Relaxed structures: W2Mo4C5Si

In W2Mo4C5Si, every Mo atom was replaced by Ti, V or Nb. Each began in the structure of W2Mo4C5Si, and the atoms and the lattice relaxed within its symmetry.

W2Ti4C5Si (P3m1), relaxed in PBEsol:
{"group": "P3m1", "cell": {"a": 2.952, "c": 17.705}, "sites": [["C", "1b", "1/3", "2/3", 0.0723], ["C", "1b", "1/3", "2/3", 0.2302], ["C", "1b", "1/3", "2/3", 0.6066], ["C", "1b", "1/3", "2/3", 0.7598], ["C", "1b", "1/3", "2/3", 0.9169], ["Si", "1b", "1/3", "2/3", 0.4164], ["Ti", "1a", 0, 0, 0.1445], ["Ti", "1a", 0, 0, 0.5308], ["Ti", "1a", 0, 0, 0.8421], ["Ti", "1a", 0, 0, 0.9935], ["W", "1a", 0, 0, 0.3024], ["W", "1a", 0, 0, 0.6848]]}

W2Ti4C5Si (P3m1), relaxed in r2SCAN+SOC:
{"group": "P3m1", "cell": {"a": 2.974, "c": 17.76}, "sites": [["C", "1b", "1/3", "2/3", 0.0728], ["C", "1b", "1/3", "2/3", 0.231], ["C", "1b", "1/3", "2/3", 0.6066], ["C", "1b", "1/3", "2/3", 0.7595], ["C", "1b", "1/3", "2/3", 0.9167], ["Si", "1b", "1/3", "2/3", 0.4161], ["Ti", "1a", 0, 0, 0.1442], ["Ti", "1a", 0, 0, 0.5307], ["Ti", "1a", 0, 0, 0.842], ["Ti", "1a", 0, 0, 0.9931], ["W", "1a", 0, 0, 0.3026], ["W", "1a", 0, 0, 0.6848]]}

W2V4C5Si (P3m1), relaxed in PBEsol:
{"group": "P3m1", "cell": {"a": 2.843, "c": 17.422}, "sites": [["C", "1b", "1/3", "2/3", 0.0703], ["C", "1b", "1/3", "2/3", 0.2234], ["C", "1b", "1/3", "2/3", 0.603], ["C", "1b", "1/3", "2/3", 0.7659], ["C", "1b", "1/3", "2/3", 0.9185], ["Si", "1b", "1/3", "2/3", 0.4191], ["V", "1a", 0, 0, 0.1434], ["V", "1a", 0, 0, 0.5298], ["V", "1a", 0, 0, 0.8442], ["V", "1a", 0, 0, 0.994], ["W", "1a", 0, 0, 0.3018], ["W", "1a", 0, 0, 0.6867]]}

W2V4C5Si (P3m1), relaxed in r2SCAN+SOC:
{"group": "P3m1", "cell": {"a": 2.862, "c": 17.464}, "sites": [["C", "1b", "1/3", "2/3", 0.0705], ["C", "1b", "1/3", "2/3", 0.2243], ["C", "1b", "1/3", "2/3", 0.6028], ["C", "1b", "1/3", "2/3", 0.7655], ["C", "1b", "1/3", "2/3", 0.9183], ["Si", "1b", "1/3", "2/3", 0.4188], ["V", "1a", 0, 0, 0.1432], ["V", "1a", 0, 0, 0.5298], ["V", "1a", 0, 0, 0.8443], ["V", "1a", 0, 0, 0.9938], ["W", "1a", 0, 0, 0.302], ["W", "1a", 0, 0, 0.6867]]}

W2Nb4C5Si (P3m1), relaxed in PBEsol:
{"group": "P3m1", "cell": {"a": 2.979, "c": 18.265}, "sites": [["C", "1b", "1/3", "2/3", 0.0746], ["C", "1b", "1/3", "2/3", 0.2357], ["C", "1b", "1/3", "2/3", 0.6052], ["C", "1b", "1/3", "2/3", 0.755], ["C", "1b", "1/3", "2/3", 0.9154], ["Nb", "1a", 0, 0, 0.1509], ["Nb", "1a", 0, 0, 0.5269], ["Nb", "1a", 0, 0, 0.8382], ["Nb", "1a", 0, 0, 0.9944], ["Si", "1b", "1/3", "2/3", 0.414], ["W", "1a", 0, 0, 0.3076], ["W", "1a", 0, 0, 0.682]]}

W2Nb4C5Si (P3m1), relaxed in r2SCAN+SOC:
{"group": "P3m1", "cell": {"a": 3.001, "c": 18.32}, "sites": [["C", "1b", "1/3", "2/3", 0.0748], ["C", "1b", "1/3", "2/3", 0.2366], ["C", "1b", "1/3", "2/3", 0.6051], ["C", "1b", "1/3", "2/3", 0.7546], ["C", "1b", "1/3", "2/3", 0.9153], ["Nb", "1a", 0, 0, 0.1508], ["Nb", "1a", 0, 0, 0.5267], ["Nb", "1a", 0, 0, 0.8381], ["Nb", "1a", 0, 0, 0.9944], ["Si", "1b", "1/3", "2/3", 0.4136], ["W", "1a", 0, 0, 0.308], ["W", "1a", 0, 0, 0.6819]]}

W2Ti4C5Si (P3m1), held on the lattice of W2Mo4C5Si, relaxed in r2SCAN:
{"group": "P3m1", "cell": {"a": 2.929, "c": 17.873}, "sites": [["C", "1b", "1/3", "2/3", 0.0723], ["C", "1b", "1/3", "2/3", 0.2301], ["C", "1b", "1/3", "2/3", 0.6068], ["C", "1b", "1/3", "2/3", 0.7602], ["C", "1b", "1/3", "2/3", 0.9167], ["Si", "1b", "1/3", "2/3", 0.4165], ["Ti", "1a", 0, 0, 0.1438], ["Ti", "1a", 0, 0, 0.5313], ["Ti", "1a", 0, 0, 0.8419], ["Ti", "1a", 0, 0, 0.993], ["W", "1a", 0, 0, 0.3022], ["W", "1a", 0, 0, 0.6851]]}

W2Ti4C5Si (P3m1), held on the lattice of W2Mo4C5Si, relaxed in PBEsol:
{"group": "P3m1", "cell": {"a": 2.91, "c": 17.835}, "sites": [["C", "1b", "1/3", "2/3", 0.0718], ["C", "1b", "1/3", "2/3", 0.2295], ["C", "1b", "1/3", "2/3", 0.6069], ["C", "1b", "1/3", "2/3", 0.7604], ["C", "1b", "1/3", "2/3", 0.9168], ["Si", "1b", "1/3", "2/3", 0.4168], ["Ti", "1a", 0, 0, 0.1442], ["Ti", "1a", 0, 0, 0.5312], ["Ti", "1a", 0, 0, 0.8421], ["Ti", "1a", 0, 0, 0.9934], ["W", "1a", 0, 0, 0.302], ["W", "1a", 0, 0, 0.685]]}

W2Ti4C5Si (P3m1), held on the lattice of W2Mo4C5Si, relaxed in r2SCAN+SOC:
{"group": "P3m1", "cell": {"a": 2.928, "c": 17.877}, "sites": [["C", "1b", "1/3", "2/3", 0.0723], ["C", "1b", "1/3", "2/3", 0.2301], ["C", "1b", "1/3", "2/3", 0.607], ["C", "1b", "1/3", "2/3", 0.7601], ["C", "1b", "1/3", "2/3", 0.9167], ["Si", "1b", "1/3", "2/3", 0.4165], ["Ti", "1a", 0, 0, 0.1438], ["Ti", "1a", 0, 0, 0.5312], ["Ti", "1a", 0, 0, 0.8419], ["Ti", "1a", 0, 0, 0.993], ["W", "1a", 0, 0, 0.3022], ["W", "1a", 0, 0, 0.6851]]}
